Relaxed structures: K2Na2SSe

One point defect at a time was put into K2Na2SSe: S vacancy; Se-on-S antisite; Se vacancy. The perfect cell has 48 atoms. Its lattice was held, and the atoms relaxed.

A neutral S vacancy in K2Na2SSe (P4mm), 48-atom cell, relaxed in HSE06 (doubtful: the result may have an error that comes from the set-up or the analysis):
{"group": "I4mm", "cell": {"a": 13.193, "c": 15.18}, "sites": [["K", "2a", 0, 0, 0.3552], ["K", "2a", 0, 0, 0.8545], ["K", "4b", 0, 0.5, 0.3526], ["K", "8c", 0.2497, 0.2497, 0.3552], ["K", "8d", 0, 0.2481, 0.0013], ["K", "8d", 0, 0.2641, 0.4981], ["Na", "8c", 0.1247, 0.1247, 0.1717], ["Na", "8c", 0.1255, 0.1255, 0.6713], ["Na", "16e", 0.1253, 0.3744, 0.1721], ["S", "2a", 0, 0, 0.067], ["S", "4b", 0, 0.5, 0.0671], ["S", "8c", 0.2492, 0.2492, 0.0668], ["Se", "8d", 0, 0.2498, 0.2847], ["Se", "8d", 0, 0.2514, 0.7863]]}

A neutral S vacancy in K2Na2SSe (P4mm), 48-atom cell, relaxed in PBEsol (doubtful: the result may have an error that comes from the set-up or the analysis):
{"group": "I4mm", "cell": {"a": 13.054, "c": 15.118}, "sites": [["K", "2a", 0, 0, 0.3554], ["K", "2a", 0, 0, 0.855], ["K", "4b", 0, 0.5, 0.3531], ["K", "8c", 0.2498, 0.2498, 0.3556], ["K", "8d", 0, 0.2482, 0.0008], ["K", "8d", 0, 0.2648, 0.4975], ["Na", "8c", 0.1248, 0.1248, 0.1715], ["Na", "8c", 0.1252, 0.1252, 0.6713], ["Na", "16e", 0.1254, 0.3744, 0.1722], ["S", "2a", 0, 0, 0.0657], ["S", "4b", 0, 0.5, 0.0659], ["S", "8c", 0.2495, 0.2495, 0.0653], ["Se", "8d", 0, 0.2497, 0.286], ["Se", "8d", 0, 0.2513, 0.7876]]}

A neutral S vacancy in K2Na2SSe (P4mm), 48-atom cell, relaxed in r2SCAN (doubtful: the result may have an error that comes from the set-up or the analysis):
{"group": "I4mm", "cell": {"a": 13.165, "c": 15.121}, "sites": [["K", "2a", 0, 0, 0.355], ["K", "2a", 0, 0, 0.8546], ["K", "4b", 0, 0.5, 0.3526], ["K", "8c", 0.2498, 0.2498, 0.355], ["K", "8d", 0, 0.2482, 0.0016], ["K", "8d", 0, 0.264, 0.4982], ["Na", "8c", 0.1248, 0.1248, 0.1717], ["Na", "8c", 0.1253, 0.1253, 0.6713], ["Na", "16e", 0.1253, 0.3745, 0.1721], ["S", "2a", 0, 0, 0.0671], ["S", "4b", 0, 0.5, 0.0672], ["S", "8c", 0.2493, 0.2493, 0.0668], ["Se", "8d", 0, 0.2499, 0.2845], ["Se", "8d", 0, 0.2512, 0.7862]]}

A neutral Se-on-S antisite in K2Na2SSe (P4mm), 48-atom cell, relaxed in HSE06 (doubtful: the result may have an error that comes from the set-up or the analysis):
{"group": "I4mm", "cell": {"a": 13.193, "c": 15.18}, "sites": [["K", "2a", 0, 0, 0.3485], ["K", "2a", 0, 0, 0.8544], ["K", "4b", 0, 0.5, 0.3545], ["K", "8c", 0.2491, 0.2491, 0.3555], ["K", "8d", 0, 0.2496, 0.001], ["K", "8d", 0, 0.2523, 0.4999], ["Na", "8c", 0.1253, 0.1253, 0.171], ["Na", "8c", 0.1275, 0.1275, 0.6737], ["Na", "16e", 0.1247, 0.3751, 0.1713], ["S", "2a", 0, 0, 0.0671], ["S", "4b", 0, 0.5, 0.0665], ["S", "8c", 0.2494, 0.2494, 0.0669], ["Se", "2a", 0, 0, 0.5634], ["Se", "8d", 0, 0.2503, 0.2844], ["Se", "8d", 0, 0.2509, 0.7859]]}

A neutral Se-on-S antisite in K2Na2SSe (P4mm), 48-atom cell, relaxed in PBEsol (doubtful: the result may have an error that comes from the set-up or the analysis):
{"group": "I4mm", "cell": {"a": 13.054, "c": 15.118}, "sites": [["K", "2a", 0, 0, 0.3491], ["K", "2a", 0, 0, 0.855], ["K", "4b", 0, 0.5, 0.355], ["K", "8c", 0.2491, 0.2491, 0.3559], ["K", "8d", 0, 0.2496, 0.0005], ["K", "8d", 0, 0.2525, 0.4994], ["Na", "8c", 0.1253, 0.1253, 0.171], ["Na", "8c", 0.1274, 0.1274, 0.6738], ["Na", "16e", 0.1247, 0.3751, 0.1714], ["S", "2a", 0, 0, 0.0657], ["S", "4b", 0, 0.5, 0.0652], ["S", "8c", 0.2495, 0.2495, 0.0656], ["Se", "2a", 0, 0, 0.5621], ["Se", "8d", 0, 0.2503, 0.2857], ["Se", "8d", 0, 0.2509, 0.7872]]}

A neutral Se-on-S antisite in K2Na2SSe (P4mm), 48-atom cell, relaxed in r2SCAN (doubtful: the result may have an error that comes from the set-up or the analysis):
{"group": "I4mm", "cell": {"a": 13.165, "c": 15.121}, "sites": [["K", "2a", 0, 0, 0.3483], ["K", "2a", 0, 0, 0.8544], ["K", "4b", 0, 0.5, 0.3543], ["K", "8c", 0.2492, 0.2492, 0.3553], ["K", "8d", 0, 0.2496, 0.0012], ["K", "8d", 0, 0.2525, 0.5], ["Na", "8c", 0.1253, 0.1253, 0.1711], ["Na", "8c", 0.1274, 0.1274, 0.6737], ["Na", "16e", 0.1247, 0.3751, 0.1714], ["S", "2a", 0, 0, 0.0671], ["S", "4b", 0, 0.5, 0.0665], ["S", "8c", 0.2495, 0.2495, 0.0669], ["Se", "2a", 0, 0, 0.5634], ["Se", "8d", 0, 0.2503, 0.2843], ["Se", "8d", 0, 0.2508, 0.7858]]}

A neutral Se vacancy in K2Na2SSe (P4mm), 48-atom cell, relaxed in HSE06:
{"group": "I4mm", "cell": {"a": 13.193, "c": 15.18}, "sites": [["K", "2a", 0, 0, 0.4983], ["K", "2a", 0, 0, 0.9985], ["K", "4b", 0, 0.5, 0.0019], ["K", "8c", 0.2488, 0.2488, 0.501], ["K", "8d", 0, 0.2498, 0.3538], ["K", "8d", 0, 0.2589, 0.8572], ["Na", "8c", 0.1225, 0.1225, 0.6722], ["Na", "8c", 0.1252, 0.1252, 0.1711], ["Na", "16e", 0.125, 0.3742, 0.6709], ["S", "8d", 0, 0.25, 0.0672], ["S", "8d", 0, 0.2513, 0.5654], ["Se", "2a", 0, 0, 0.284], ["Se", "4b", 0, 0.5, 0.2847], ["Se", "8c", 0.2489, 0.2489, 0.7852]]}

A neutral Se vacancy in K2Na2SSe (P4mm), 48-atom cell, relaxed in PBEsol:
{"group": "I4mm", "cell": {"a": 13.054, "c": 15.118}, "sites": [["K", "2a", 0, 0, 0.4979], ["K", "2a", 0, 0, 0.9983], ["K", "4b", 0, 0.5, 0.0014], ["K", "8c", 0.2488, 0.2488, 0.5005], ["K", "8d", 0, 0.2498, 0.3543], ["K", "8d", 0, 0.2595, 0.8578], ["Na", "8c", 0.1225, 0.1225, 0.6722], ["Na", "8c", 0.1252, 0.1252, 0.1713], ["Na", "16e", 0.125, 0.3742, 0.6709], ["S", "8d", 0, 0.2499, 0.0658], ["S", "8d", 0, 0.2513, 0.564], ["Se", "2a", 0, 0, 0.2854], ["Se", "4b", 0, 0.5, 0.2859], ["Se", "8c", 0.2487, 0.2487, 0.7866]]}

A neutral Se vacancy in K2Na2SSe (P4mm), 48-atom cell, relaxed in r2SCAN:
{"group": "I4mm", "cell": {"a": 13.165, "c": 15.121}, "sites": [["K", "2a", 0, 0, 0.4984], ["K", "2a", 0, 0, 0.9987], ["K", "4b", 0, 0.5, 0.002], ["K", "8c", 0.2489, 0.2489, 0.5012], ["K", "8d", 0, 0.2498, 0.3536], ["K", "8d", 0, 0.2589, 0.857], ["Na", "8c", 0.1224, 0.1224, 0.6724], ["Na", "8c", 0.1252, 0.1252, 0.1712], ["Na", "16e", 0.125, 0.3742, 0.6709], ["S", "8d", 0, 0.2501, 0.0672], ["S", "8d", 0, 0.2511, 0.5654], ["Se", "2a", 0, 0, 0.2838], ["Se", "4b", 0, 0.5, 0.2845], ["Se", "8c", 0.249, 0.249, 0.7851]]}
